Hexagonal HgBiO2 from first principles

This crystal was built from AgBiO2 (P63/mmc) by replacing Ag by In, then replacing In by Hg.

How was it computed?
VASP relaxed the cell in PBE, with PBE PAW potentials (O, Hg, Bi_d), a 520 eV cutoff, Gaussian smearing of 0.1 eV. A copy was also relaxed with the machine-learned potential SevenNet-l3i5.

Computing times, on virtual CPUs of a shared server
Method | k-points | One run
PBE (VASP) | 12×12×3 | 3.7 min on 1 CPU
r2SCAN (VASP) | 12×12×3 | 10 min on 2 CPUs
SevenNet-l3i5 | n/a | under 1 s on 1 CPU
One run is the wall time to compute the 8-atom cell from scratch, at fixed geometry with those k-points, plus any analysis of its bands, orbitals and charges, which differs between methods.

A machine-learned potential finds that this structure, once disturbed, distorts and gains at least 137 meV per atom. The density of states is a broadened average over interpolated bands, and can be 20% or more from the value at the Fermi level itself.

Where are the atoms?
The crystal is hexagonal (P63/mmc). Its primitive cell in POSCAR format:
HgBiO2
1.0
3.6654 0 0
-1.8327 3.1744 0
0 0 13.9259
O Hg Bi
4 2 2
Direct
0.3333 0.6667 0.0858
0.6667 0.3333 0.5858
0.3333 0.6667 0.4142
0.6667 0.3333 0.9142
0.3333 0.6667 0.25
0.6667 0.3333 0.75
0 0 0.5
0 0 0

What does the calculation predict?
Property | PBE | SevenNet-l3i5
Formation energy (eV/atom) | −0.612 | −0.633
Volume per atom (Å³) | 20.25 | 20.30
Bulk modulus (GPa) | n/a | 79
Density of states at E_F (states/eV per atom) | 0.58 | n/a

It has no band gap in PBE.

What is known of its stability?
At 0 K, SevenNet-l3i5 finds it unstable, with imaginary vibration at the zone centre (down to 151i cm⁻¹).